Hf5Ti5Nb2 (Pc)

This crystal was built from Ti5Nb (Cm; itself made from Ti by substitution) by making a 2 + 2 superlattice of Ti and Hf (010) planes ({11-20} on the underlying hexagonal axes).

The geometry is from PBE (420 eV cutoff) under symmetry constraints. Values from the machine-learned potential PET-OMAD-S follow a separate relaxation.

Computing times, on virtual CPUs of a shared Intel Xeon (Granite Rapids) server
Method | k-points | One run
PBE | 6×5×3 | 4.3 min on 8 CPUs
PET-OMAD-S | n/a | under 1 s on 1 CPU
One run is the wall time to compute the 24-atom cell from scratch, at fixed geometry with those k-points, plus any analysis of its bands, orbitals and charges, which differs between methods.

The cell's proportions changed by 33% as it relaxed. The density of states is a broadened average over interpolated bands, and can be 20% or more from the value at the Fermi level itself.

Method | Formation energy (eV/atom) | Volume per atom (Å³) | Bulk modulus (GPa) | Density of states within 0.4 eV of E_F (states/eV per atom)
PBE | 0.073 | 19.61 | n/a | 1.41
PET-OMAD-S | 0.072 | 18.85 | 98 | n/a

It has no band gap in PBE, and the states at the Fermi level are mainly Ti d and Hf d.

At 0 K, PET-OMAD-S finds no imaginary vibration in a supercell of 48 atoms. In PBE it is unstable against its elements.

data_Hf5Ti5Nb2
_symmetry_space_group_name_H-M 'Pc'
_symmetry_Int_Tables_number 7
_cell_length_a 6.695
_cell_length_b 7.014
_cell_length_c 10.405
_cell_angle_alpha 90
_cell_angle_beta 105.61
_cell_angle_gamma 90
loop_
_atom_site_label
_atom_site_fract_x
_atom_site_fract_y
_atom_site_fract_z
Hf1 0.2663 0.638 0.0063
Ti1 0.2927 0.1147 0.0066
Hf2 0.6043 0.3683 0.1792
Ti2 0.6033 0.1152 0.6878
Hf3 0.7273 0.3595 0.4868
Ti3 0.7025 0.1136 0.9818
Hf4 0.9434 0.6498 0.346
Ti4 0.9472 0.0962 0.355
Hf5 0.0672 0.3565 0.1611
Ti5 0.0604 0.0983 0.6504
Nb1 0.3974 0.6306 0.3229
Nb2 0.3881 0.1141 0.316